Computed properties of CaMgGeSiN4 (P1)

This crystal was derived from Ca2GeSiN4 (I-4) by making a 2 + 2 superlattice of Ca and Mg (110) planes.

Method
Structure relaxed by HSE06 in the program VASP. Relaxed separately: r2SCAN (VASP) and the machine-learned potential PET-OMat-S.

Computing times, on virtual CPUs of a shared AMD EPYC server
Method | k-points | One run
HSE06 (VASP) | 3×3×2 | 6.4 min on 16 CPUs
r2SCAN (VASP) | 5×5×3 | 6.1 min on 2 CPUs
revTPSS (VASP) | 5×5×3 | 7.4 min on 2 CPUs
DD-r2SCANH (VASP) | 3×3×2 | 3.7 min on 16 CPUs
HSE06+BSE (VASP) | 5×5×4 | 45 min on 16 CPUs
PET-OMat-S | n/a | under 1 s on 1 CPU
One run is the wall time to compute the 16-atom cell from scratch, at fixed geometry with those k-points, plus any analysis of its bands, orbitals and charges, which differs between methods. One run of DD-r2SCANH (VASP) leaves out the run for its permittivity. Semilocal runs correct the energies, forces and stresses of HSE06 (VASP) for a coarse k-mesh, and a single run's time leaves them out. The time of a method with +BSE in its name includes its semilocal bands and screening, but not the run whose gap it borrows.

The HSE06 k-mesh is coarse, which can put its gap about 0.05 eV off.

Structure
The crystal is triclinic, P1 (No. 1), with a = 5.149 Å, b = 5.165 Å, c = 7.148 Å, α = 90.0°, β = 89.9°, γ = 86.7°. Its sites are N (0.380, 0.822, 0.058), (0.938, 0.368, 0.532), (0.827, 0.911, 0.276), (0.334, 0.417, 0.785), (0.347, 0.917, 0.457), (0.853, 0.412, 0.963), (0.383, 0.307, 0.202), (0.936, 0.846, 0.729); Si (0.491, 0.989, 0.248), (0.009, 0.510, 0.752); Mg (0.009, 0.023, 0.013), (0.017, 0.529, 0.234); Ca (0.492, 0.477, 0.488), (0.484, 0.973, 0.761); Ge (0.499, 0.487, 0.002), (0.002, 0.011, 0.498). Ca has 4 N at 2.30 to 2.39 Å; Mg has 4 N at 2.14 to 2.33 Å; Si has 4 N at 1.72 to 1.79 Å.

Properties
Property | HSE06 | r2SCAN | PET-OMat-S
Band gap (eV) | 4.30 | 3.47 | n/a
Formation energy (eV/atom) | −0.931 | −1.045 | −0.890
Volume per atom (Å³) | 11.86 | 11.87 | 12.26
Bulk modulus (GPa) | n/a | n/a | 121
Harmonic-mean electron mass (m_e) | 0.315 | 0.319 | n/a
Harmonic-mean hole mass (m_e) | 1.39 | 1.52 | n/a

In HSE06 the gap is indirect. Excitons were added by the Bethe-Salpeter equation (HSE06+BSE, in VASP), on PBEsol bands moved rigidly to the gap of HSE06. The equation's k-mesh and limited bands can put its refractive index 5% off, or 10% near the absorption edge. HSE06's gap is often 1 to 3 eV too narrow in a wide-gap crystal, and about 1 eV in a thin film, which puts the excitons too low by as much, and an index up to 15% too high. In HSE06+BSE, the mean refractive index at 589 nm is 2.33.

Stability
At 0 K, PET-OMat-S finds no imaginary vibration in a supercell of 64 atoms.